Computed properties of PdAu5Ag4 (Cmmm)

This crystal was modelled from Au3Cu2 (I4/mmm) by replacing 16.7% of the Au by Pd in an ordered pattern, then replacing Cu by Ag.

Method
The geometry is from r2SCAN (500 eV cutoff) under symmetry constraints. Values from PBEsol and the machine-learned potential PET-OMat-S follow a separate relaxation.

Computing times, on virtual CPUs of a shared AMD EPYC server
Method | k-points | One run
r2SCAN | 8×8×8 | 95 s on 2 CPUs
PBEsol | 8×8×8 | 2.1 min on 1 CPU
r2SCAN+rVV10 | 8×8×8 | 46 s on 2 CPUs
HSE06 | 8×8×8 | 80 s on 16 CPUs
HSEsol | 8×8×8 | 89 s on 16 CPUs
PET-OMat-S | n/a | under 1 s on 1 CPU
One run is the wall time to compute the 10-atom cell from scratch, at fixed geometry with those k-points, plus any analysis of its bands, orbitals and charges, which differs between methods.

The density of states is a broadened average over interpolated bands, and can be 20% or more from the value at the Fermi level itself.

Structure
The crystal is orthorhombic (Cmmm). Its primitive cell in JSON:
{"lattice_angstrom": [[-2.8862, 2.8862, 0.0], [-2.8822, -2.8822, 0.0], [1.4411, 1.4411, 10.2759]], "species": ["Ag", "Ag", "Ag", "Ag", "Pd", "Au", "Au", "Au", "Au", "Au"], "fractional": [[0.0, 0.4023, 0.8045], [0.5, 0.9023, 0.8047], [0.5, 0.0977, 0.1953], [0.0, 0.5977, 0.1955], [0.0, 0.0, 0.0], [0.5, 0.5, 0.0], [0.0, 0.1981, 0.3963], [0.5, 0.6985, 0.397], [0.5, 0.3015, 0.603], [0.0, 0.8019, 0.6037]]}

Properties
Formation energy (eV/atom): r2SCAN gives −0.084, PBEsol gives −0.065, PET-OMat-S gives −0.078
Volume per atom (Å³): r2SCAN gives 17.10, PBEsol gives 16.55, PET-OMat-S gives 17.52
Bulk modulus (GPa): r2SCAN gives 135, PBEsol gives 155, PET-OMat-S gives 116
Density of states at E_F (states/eV per atom): r2SCAN gives 0.25, PBEsol gives 0.27

It has no band gap in r2SCAN. It has none in HSE06 or HSEsol either.

Stability
At 0 K, PBEsol finds no imaginary vibration at the zone centre.